Crystal record: Cd4Hg2S3Se3 (P-3m1)

This crystal was modelled from Cd4Zn2S3Se3 (P-3m1; itself made from CdS by substitution) by replacing Zn by Hg.

How was it computed?
We optimised the atoms and lattice with plane-wave r2SCAN in VASP, keeping the symmetry. For comparison we relaxed it with PBE (VASP) and the machine-learned potential MACE-MPA-0.

Computing times, on virtual CPUs of a shared server
Method | k-points | One run
r2SCAN (VASP) | 9×9×2 | not given
r2SCAN (GPAW) | 9×9×2 | 3.2 min on 8 CPUs
PBE (VASP) | 9×9×2 | not given
MACE-MPA-0 | n/a | under 1 s on 1 CPU
One run is the wall time to compute the 12-atom cell from scratch, at fixed geometry with those k-points, plus any analysis of its bands, orbitals and charges, which differs between methods.

A machine-learned potential finds that this structure, once disturbed, distorts and gains at least 84 meV per atom. The density of states is a broadened average over interpolated bands, and can be 20% or more from the value at the Fermi level itself. The orbitals' densities at the program's own Fermi level add up to more than the r2SCAN density of states. Two such values in three are over 10% too low, and some by half. The formation energy's elemental references include the S8 molecule.

Where are the atoms?
The crystal is trigonal (P-3m1). Its primitive cell in fractional coordinates:
a, b, c = 3.96, 3.96, 19.426 Å; α, β, γ = 90°, 90°, 120°
S 0.6667 0.3333 0.3353
S 0.3333 0.6667 0.6647
S 0 0 0.5
Hg 0.3333 0.6667 0.4196
Hg 0.6667 0.3333 0.5804
Se 0.3333 0.6667 0.1712
Se 0 0 0
Se 0.6667 0.3333 0.8288
Cd 0 0 0.2589
Cd 0.6667 0.3333 0.0864
Cd 0.3333 0.6667 0.9136
Cd 0 0 0.7411

What does the calculation predict?
Property | Method and value
Formation energy (eV/atom) | r2SCAN gives −0.445, PBE gives −0.293, MACE-MPA-0 gives −0.310
Volume per atom (Å³) | r2SCAN gives 21.99, PBE gives 22.58, MACE-MPA-0 gives 22.64
Density of states within 0.4 eV of E_F (states/eV per atom) | r2SCAN gives 0.18, PBE gives 0.24

It has no band gap in r2SCAN, and the states at the Fermi level are mainly Se p and S p.

What is known of its stability?
At 0 K, MACE-MPA-0 finds it unstable, with imaginary vibration at the zone centre (down to 112i cm⁻¹).